Relaxed structures: TiVGeSi3

In TiVGeSi3, every V atom was replaced by Co or Ta. Each began in the structure of TiVGeSi3, and the atoms and the lattice relaxed within its symmetry.

TiTaGeSi3 (C2), held on the lattice of TiVGeSi3, relaxed in PBE (VASP):
{"group": "C2", "cell": {"a": 4.759, "b": 8.243, "c": 4.882, "beta": 119.12}, "sites": [["Ge", "2b", 0, 0.5927, 0.5], ["Si", "2a", 0, 0.1633, 0], ["Si", "2a", 0, 0.839, 0], ["Si", "2b", 0, 0.906, 0.5], ["Ta", "2a", 0, 0.498, 0], ["Ti", "2b", 0, 0.2509, 0.5]]}
